Relaxed structures from a DFT study of Hf on In's site in InN (P63mc)

They can include metastable forms and reference structures, such as a clean host or a free molecule. Learned potentials proposed many of the starting structures, and made any amorphous part.

A periodic cell (HfIn35N36, charge +1), relaxed in r2SCAN:
72
Lattice="10.6423 0 0 5.3212 9.2165 0 0 0 11.4437" pbc="T T T"
N 10.642 2.048 2.04
N 3.547 2.048 2.155
N 7.099 2.048 2.154
N 5.324 5.12 2.157
N 8.873 5.119 2.154
N 12.418 5.117 2.154
N 7.098 8.194 2.154
N 10.646 8.192 2.16
N 14.194 8.192 2.155
In 1.784 1.02 2.847
In 8.86 1.018 2.849
In 10.645 4.105 2.848
In 5.323 1.023 2.852
In 3.553 4.098 2.853
In 7.095 4.098 2.852
In 5.325 7.165 2.853
In 8.873 7.169 2.854
In 12.417 7.167 2.852
N 1.773 1.032 5.008
N 5.328 1.029 5.021
N 8.884 1.031 5.01
N 3.554 4.099 5.021
N 7.106 4.099 5.021
N 10.651 4.089 5.01
N 5.331 7.173 5.021
N 8.875 7.171 5.022
N 12.426 7.17 5.021
In 3.553 2.052 5.706
In 7.104 2.052 5.707
In 10.65 2.05 5.721
In 5.33 5.124 5.706
In 8.879 5.123 5.707
In 12.424 5.123 5.707
In 7.103 8.198 5.709
In 10.651 8.197 5.705
In 14.199 8.195 5.707
N 3.545 2.042 7.883
N 7.099 2.043 7.885
N 10.642 2.041 7.897
N 5.324 5.116 7.877
N 8.876 5.115 7.886
N 12.413 5.114 7.885
N 7.097 8.194 7.887
N 10.645 8.189 7.876
N 14.191 8.19 7.884
In 1.781 1.019 8.561
In 5.321 1.018 8.559
In 8.862 1.015 8.558
In 3.552 4.095 8.563
In 7.095 4.095 8.565
In 10.645 4.096 8.56
In 5.323 7.161 8.563
In 8.875 7.167 8.559
In 12.414 7.166 8.56
N 5.329 1.026 10.736
N 3.558 4.1 10.734
N 7.108 4.1 10.735
N 5.333 7.174 10.736
N 8.883 7.174 10.733
N 12.423 7.17 10.736
N 1.713 1.074 10.777
N 8.937 1.062 10.774
N 10.657 4.019 10.774
Hf 10.641 2.05 11.419
In 3.569 2.063 11.436
In 7.089 2.062 11.435
In 5.333 5.125 11.433
In 8.866 5.134 11.436
In 12.441 5.129 11.435
In 7.108 8.179 11.435
In 10.653 8.198 11.44
In 14.2 8.176 11.436

A periodic cell (HfIn69N70, charge +1), relaxed in r2SCAN:
140
Lattice="10.6423 6.1444 -5.7219 3.5474 12.2887 5.7219 12.4161 -3.0722 5.7219" pbc="T T T"
N 10.643 8.193 -3.688
N 8.873 5.126 -3.569
N 12.414 5.126 -3.571
In 7.096 4.097 -2.875
In 10.643 4.093 -2.872
In 8.864 7.166 -2.875
In 12.423 7.166 -2.877
N 1.697 1.068 -0.672
N 7.096 4.097 -0.706
N 10.644 4.096 -0.704
N 14.194 4.098 -0.702
N 17.749 4.096 -0.704
N 8.878 7.173 -0.716
N 12.41 7.174 -0.718
N 15.963 7.17 -0.706
N 10.645 10.232 -0.717
N 14.192 10.241 -0.707
N 12.417 13.311 -0.705
In 7.09 2.049 -0.016
In 10.64 2.048 -0.01
In 14.188 2.049 -0.012
In 3.557 2.054 -0.015
In 5.322 5.12 -0.015
In 8.871 5.122 -0.015
In 12.417 5.123 -0.017
In 15.968 5.123 -0.014
In 19.503 5.129 -0.013
In 7.097 8.192 -0.016
In 10.645 8.193 -0.003
In 14.189 8.194 -0.015
In 17.735 8.195 -0.013
In 8.872 11.264 -0.017
In 12.418 11.262 -0.014
In 15.965 11.265 -0.011
In 14.191 14.333 -0.012
N 5.32 -1.024 2.159
N 3.542 2.048 2.15
N 7.092 2.048 2.154
N 10.644 2.049 2.167
N 14.186 2.049 2.166
N 17.738 2.049 2.157
N 1.771 5.116 2.151
N 5.32 5.12 2.154
N 8.868 5.122 2.154
N 12.416 5.125 2.153
N 15.966 5.121 2.157
N 19.518 5.12 2.152
N 7.096 8.191 2.153
N 10.642 8.192 2.161
N 14.188 8.192 2.156
N 17.737 8.192 2.158
N 21.289 8.188 2.152
N 8.873 11.262 2.153
N 12.415 11.263 2.157
N 15.963 11.265 2.16
N 19.511 11.262 2.16
N 10.645 14.339 2.158
N 14.189 14.338 2.158
N 17.735 14.339 2.159
In 5.321 1.024 2.847
In 8.864 1.026 2.844
In 12.415 1.029 2.836
In 15.965 1.026 2.843
In 3.55 4.098 2.848
In 7.095 4.097 2.845
In 10.643 4.102 2.844
In 14.189 4.102 2.842
In 17.738 4.097 2.847
In 5.321 7.168 2.845
In 15.962 7.17 2.849
In 19.509 7.17 2.849
In 23.06 7.175 2.845
In 7.101 10.238 2.842
In 21.285 10.241 2.85
In 8.874 13.309 2.842
In 12.417 13.311 2.85
In 19.507 13.311 2.85
In 17.737 16.385 2.849
In 8.867 7.168 2.852
In 12.417 7.17 2.852
In 10.645 10.24 2.852
In 14.19 10.24 2.85
In 17.736 10.24 2.85
In 15.963 13.312 2.851
N 12.416 0.936 5.049
N 8.871 1.023 5.015
N 15.96 1.021 5.013
N 7.096 4.095 5.016
N 10.647 4.088 5.016
N 14.182 4.087 5.014
N 17.739 4.095 5.015
N 5.321 7.169 5.016
N 8.867 7.167 5.021
N 12.416 7.167 5.023
N 15.962 7.165 5.022
N 19.512 7.169 5.018
N 3.549 10.242 5.015
N 7.092 10.248 5.015
N 10.642 10.24 5.023
N 14.19 10.24 5.024
N 17.736 10.239 5.025
N 21.289 10.243 5.021
N 8.858 13.31 5.014
N 12.413 13.312 5.023
N 15.962 13.312 5.025
N 19.511 13.312 5.023
N 23.064 13.322 5.019
N 10.718 -2.006 5.051
Hf 12.414 -1.024 5.695
In 10.632 2.053 5.709
In 14.2 2.053 5.708
In 8.867 5.118 5.711
In 12.415 5.121 5.713
In 15.962 5.115 5.705
In 7.092 8.192 5.71
In 10.64 8.191 5.712
In 14.189 8.192 5.712
In 17.736 8.19 5.711
In 5.322 11.252 5.707
In 8.869 11.262 5.712
In 12.416 11.263 5.712
In 15.963 11.264 5.711
In 19.512 11.263 5.71
In 23.064 11.266 5.709
In 21.284 14.336 5.71
In 24.835 14.324 5.71
N 12.416 5.119 7.882
N 15.962 5.117 7.875
N 10.639 8.191 7.883
N 14.189 8.194 7.89
N 17.738 8.194 7.888
N 12.418 11.262 7.89
N 15.964 11.265 7.894
N 19.51 11.262 7.888
In 14.19 4.095 8.57
In 12.411 7.167 8.569
In 15.964 7.162 8.565
In 10.639 10.237 8.568
In 14.186 10.238 8.558
In 17.741 10.237 8.557

A periodic cell (HfIn35N36, charge +1), relaxed in HSE06:
72
Lattice="10.6423 0 0 5.3212 9.2165 0 0 0 11.4437" pbc="T T T"
N 10.642 2.048 2.04
N 3.547 2.048 2.155
N 7.099 2.048 2.154
N 5.324 5.12 2.157
N 8.873 5.119 2.154
N 12.418 5.117 2.154
N 7.098 8.194 2.154
N 10.646 8.192 2.16
N 14.194 8.192 2.155
In 1.784 1.02 2.847
In 8.86 1.018 2.849
In 10.645 4.105 2.848
In 5.323 1.023 2.852
In 3.553 4.098 2.853
In 7.095 4.098 2.852
In 5.325 7.165 2.853
In 8.873 7.169 2.854
In 12.417 7.167 2.852
N 1.773 1.032 5.008
N 5.328 1.029 5.021
N 8.884 1.031 5.01
N 3.554 4.099 5.021
N 7.106 4.099 5.021
N 10.651 4.089 5.01
N 5.331 7.173 5.021
N 8.875 7.171 5.022
N 12.426 7.17 5.021
In 3.553 2.052 5.706
In 7.104 2.052 5.707
In 10.65 2.05 5.721
In 5.33 5.124 5.706
In 8.879 5.123 5.707
In 12.424 5.123 5.707
In 7.103 8.198 5.709
In 10.651 8.197 5.705
In 14.199 8.195 5.707
N 3.545 2.042 7.883
N 7.099 2.043 7.885
N 10.642 2.041 7.897
N 5.324 5.116 7.877
N 8.876 5.115 7.886
N 12.413 5.114 7.885
N 7.097 8.194 7.887
N 10.645 8.189 7.876
N 14.191 8.19 7.884
In 1.781 1.019 8.561
In 5.321 1.018 8.559
In 8.862 1.015 8.558
In 3.552 4.095 8.563
In 7.095 4.095 8.565
In 10.645 4.096 8.56
In 5.323 7.161 8.563
In 8.875 7.167 8.559
In 12.414 7.166 8.56
N 5.329 1.026 10.736
N 3.558 4.1 10.734
N 7.108 4.1 10.735
N 5.333 7.174 10.736
N 8.883 7.174 10.733
N 12.423 7.17 10.736
N 1.713 1.074 10.777
N 8.937 1.062 10.774
N 10.657 4.019 10.774
Hf 10.641 2.05 11.419
In 3.569 2.063 11.436
In 7.089 2.062 11.435
In 5.333 5.125 11.433
In 8.866 5.134 11.436
In 12.441 5.129 11.435
In 7.108 8.179 11.435
In 10.653 8.198 11.44
In 14.2 8.176 11.436

A periodic cell (HfIn35N36, net moment 1 μB), relaxed in HSE06:
72
Lattice="10.6423 0 0 5.3212 9.2165 0 0 0 11.4437" pbc="T T T"
In 10.656 8.197 0.003
N 10.65 2.047 2.055
N 3.556 2.05 2.158
N 7.104 2.05 2.157
N 5.33 5.121 2.161
N 8.877 5.121 2.156
N 12.426 5.119 2.158
N 7.104 8.192 2.156
N 10.652 8.194 2.167
N 14.2 8.192 2.158
In 1.796 1.015 2.849
In 10.65 4.111 2.85
In 5.329 1.024 2.859
In 8.861 1.015 2.853
In 3.559 4.098 2.858
In 7.101 4.098 2.857
In 5.33 7.165 2.856
In 8.879 7.169 2.86
In 12.423 7.167 2.858
N 1.777 1.03 5.008
N 5.333 1.029 5.026
N 8.887 1.03 5.012
N 3.558 4.098 5.026
N 7.109 4.098 5.025
N 10.654 4.089 5.01
N 5.334 7.173 5.024
N 8.879 7.17 5.027
N 12.43 7.169 5.025
In 10.655 2.05 5.721
In 3.558 2.051 5.709
In 7.109 2.052 5.711
In 5.335 5.124 5.708
In 8.883 5.121 5.712
In 12.428 5.121 5.711
In 7.107 8.197 5.711
In 10.656 8.196 5.709
In 14.203 8.195 5.711
N 3.553 2.045 7.887
N 7.106 2.046 7.889
N 10.65 2.046 7.897
N 5.331 5.12 7.879
N 8.883 5.117 7.89
N 12.421 5.117 7.889
N 7.105 8.197 7.889
N 10.652 8.193 7.879
N 14.198 8.195 7.889
In 1.787 1.021 8.56
In 5.329 1.019 8.563
In 8.87 1.019 8.558
In 3.56 4.097 8.566
In 7.1 4.098 8.568
In 10.651 4.098 8.561
In 5.33 7.164 8.567
In 8.882 7.169 8.562
In 12.42 7.169 8.564
N 5.332 1.025 10.74
N 3.561 4.1 10.738
N 7.109 4.1 10.739
N 5.335 7.174 10.739
N 8.887 7.174 10.737
N 12.425 7.171 10.74
N 1.728 1.068 10.775
N 8.937 1.06 10.775
N 10.66 4.026 10.776
Hf 10.652 2.048 11.425
In 3.578 2.065 11.44
In 7.09 2.063 11.44
In 5.336 5.125 11.438
In 8.864 5.135 11.44
In 12.449 5.131 11.44
In 7.111 8.174 11.439
In 14.203 8.174 11.44

A periodic cell (HfIn35N36, charge +1), relaxed in DD-RSH-CAM:
72
Lattice="10.6423 0 0 5.3212 9.2165 0 0 0 11.4437" pbc="T T T"
N 10.642 2.048 2.04
N 3.547 2.048 2.155
N 7.099 2.048 2.154
N 5.324 5.12 2.157
N 8.873 5.119 2.154
N 12.418 5.117 2.154
N 7.098 8.194 2.154
N 10.646 8.192 2.16
N 14.194 8.192 2.155
In 1.784 1.02 2.847
In 8.86 1.018 2.849
In 10.645 4.105 2.848
In 5.323 1.023 2.852
In 3.553 4.098 2.853
In 7.095 4.098 2.852
In 5.325 7.165 2.853
In 8.873 7.169 2.854
In 12.417 7.167 2.852
N 1.773 1.032 5.008
N 5.328 1.029 5.021
N 8.884 1.031 5.01
N 3.554 4.099 5.021
N 7.106 4.099 5.021
N 10.651 4.089 5.01
N 5.331 7.173 5.021
N 8.875 7.171 5.022
N 12.426 7.17 5.021
In 3.553 2.052 5.706
In 7.104 2.052 5.707
In 10.65 2.05 5.721
In 5.33 5.124 5.706
In 8.879 5.123 5.707
In 12.424 5.123 5.707
In 7.103 8.198 5.709
In 10.651 8.197 5.705
In 14.199 8.195 5.707
N 3.545 2.042 7.883
N 7.099 2.043 7.885
N 10.642 2.041 7.897
N 5.324 5.116 7.877
N 8.876 5.115 7.886
N 12.413 5.114 7.885
N 7.097 8.194 7.887
N 10.645 8.189 7.876
N 14.191 8.19 7.884
In 1.781 1.019 8.561
In 5.321 1.018 8.559
In 8.862 1.015 8.558
In 3.552 4.095 8.563
In 7.095 4.095 8.565
In 10.645 4.096 8.56
In 5.323 7.161 8.563
In 8.875 7.167 8.559
In 12.414 7.166 8.56
N 5.329 1.026 10.736
N 3.558 4.1 10.734
N 7.108 4.1 10.735
N 5.333 7.174 10.736
N 8.883 7.174 10.733
N 12.423 7.17 10.736
N 1.713 1.074 10.777
N 8.937 1.062 10.774
N 10.657 4.019 10.774
Hf 10.641 2.05 11.419
In 3.569 2.063 11.436
In 7.089 2.062 11.435
In 5.333 5.125 11.433
In 8.866 5.134 11.436
In 12.441 5.129 11.435
In 7.108 8.179 11.435
In 10.653 8.198 11.44
In 14.2 8.176 11.436

A periodic cell (HfIn35N36, net moment 1 μB), relaxed in DD-RSH-CAM:
72
Lattice="10.6423 0 0 5.3212 9.2165 0 0 0 11.4437" pbc="T T T"
In 10.656 8.197 0.003
N 10.649 2.047 2.056
N 3.556 2.05 2.159
N 7.104 2.05 2.158
N 5.33 5.12 2.162
N 8.877 5.121 2.157
N 12.426 5.119 2.158
N 7.104 8.191 2.156
N 10.652 8.193 2.167
N 14.2 8.192 2.158
In 1.796 1.015 2.848
In 10.65 4.111 2.849
In 5.329 1.023 2.858
In 8.86 1.015 2.852
In 3.558 4.098 2.858
In 7.101 4.098 2.857
In 5.33 7.165 2.856
In 8.879 7.169 2.859
In 12.423 7.167 2.857
N 1.777 1.03 5.009
N 5.333 1.029 5.026
N 8.887 1.03 5.012
N 3.558 4.098 5.026
N 7.109 4.099 5.025
N 10.654 4.089 5.01
N 5.334 7.173 5.024
N 8.88 7.17 5.027
N 12.43 7.17 5.025
In 3.558 2.051 5.709
In 7.109 2.052 5.711
In 10.655 2.05 5.721
In 5.335 5.124 5.708
In 8.883 5.122 5.711
In 12.428 5.122 5.711
In 7.107 8.197 5.711
In 10.656 8.196 5.709
In 14.204 8.195 5.711
N 3.553 2.045 7.887
N 7.106 2.046 7.889
N 10.65 2.045 7.897
N 5.33 5.12 7.879
N 8.882 5.117 7.89
N 12.421 5.117 7.889
N 7.105 8.196 7.889
N 10.652 8.192 7.879
N 14.198 8.194 7.889
In 1.787 1.021 8.56
In 5.329 1.019 8.563
In 8.87 1.019 8.558
In 3.559 4.096 8.566
In 7.1 4.097 8.568
In 10.651 4.098 8.56
In 5.33 7.164 8.567
In 8.881 7.169 8.562
In 12.42 7.169 8.564
N 5.333 1.025 10.74
N 3.561 4.101 10.738
N 7.109 4.1 10.739
N 5.335 7.174 10.739
N 8.887 7.174 10.737
N 12.425 7.172 10.74
N 1.728 1.068 10.775
N 8.938 1.06 10.775
N 10.66 4.026 10.776
Hf 10.652 2.048 11.425
In 3.577 2.065 11.44
In 7.09 2.063 11.439
In 5.336 5.125 11.438
In 8.864 5.135 11.44
In 12.449 5.13 11.44
In 7.11 8.174 11.438
In 14.203 8.174 11.44
